Computed properties of Nb6NiCu (I4/mmm)

The starting structure is a calculated one from the Alexandria database (agm005822175).

How was it computed?
We optimised the atoms and lattice with plane-wave r2SCAN in our DFT code, keeping the symmetry. We then ran the hybrid HSE06 (our DFT code) on the result. For comparison we relaxed it with PBEsol (our DFT code).

Computing times, on virtual CPUs of a shared AMD EPYC server
Method | k-points | One run
r2SCAN (our DFT code) | 9×9×9 | 64 s on 1 CPU
r2SCAN (VASP) | 9×9×9 | not given
PBEsol (our DFT code) | 9×9×9 | 44 s on 1 CPU
r2SCAN+rVV10 (our DFT code) | 9×9×9 | 40 s on 1 CPU
HSE06 (our DFT code) | 9×9×9 | 49 s on 16 CPUs
HISS (our DFT code) | 9×9×9 | 51 s on 16 CPUs
One run is the wall time to compute the 8-atom cell from scratch, at fixed geometry with those k-points, plus any analysis of its bands, orbitals and charges, which differs between methods.

The properties listed below are for a state with no moment on Ni. HSE06 tends to make a metal's bands too wide and its moments too large, so a GGA is often nearer to measurement. The density of states is a broadened average over interpolated bands, and can be 20% or more from the value at the Fermi level itself.

Where are the atoms?
The crystal is tetragonal (I4/mmm). Its primitive cell in JSON:
{"lattice_angstrom": [[0.0, -4.6648, 0.0], [-4.6648, 0.0, 0.0], [-2.3324, 2.3324, -5.999]], "species": ["Ni", "Cu", "Nb", "Nb", "Nb", "Nb", "Nb", "Nb"], "fractional": [[0.0, 0.0, 0.0], [0.5, 0.5, 0.0], [0.7491, 0.2509, 0.4981], [0.2509, 0.7491, 0.5019], [0.3793, 0.1207, 0.7587], [0.6207, 0.8793, 0.2413], [0.8793, 0.6207, 0.7587], [0.1207, 0.3793, 0.2413]]}

What does the calculation predict?
Property | Method and value
Formation energy (eV/atom) | r2SCAN gives 0.025, PBEsol gives 0.014
Volume per atom (Å³) | r2SCAN gives 16.32, PBEsol gives 15.93
Bulk modulus (GPa) | PBEsol gives 185
Density of states at E_F (states/eV per atom) | r2SCAN gives 1.00, HSE06 gives 0.76, PBEsol gives 1.04

It has no band gap in r2SCAN, and the states at the Fermi level are mainly Nb d. It has none in HSE06 or HISS either.

What is known of its stability?
At 0 K, PBEsol finds no imaginary vibration at the zone centre, though the machine-learned potential SevenNet-l3i5 finds it unstable, with imaginary vibration at the zone centre (down to 49i cm⁻¹). In r2SCAN it is unstable against its elements.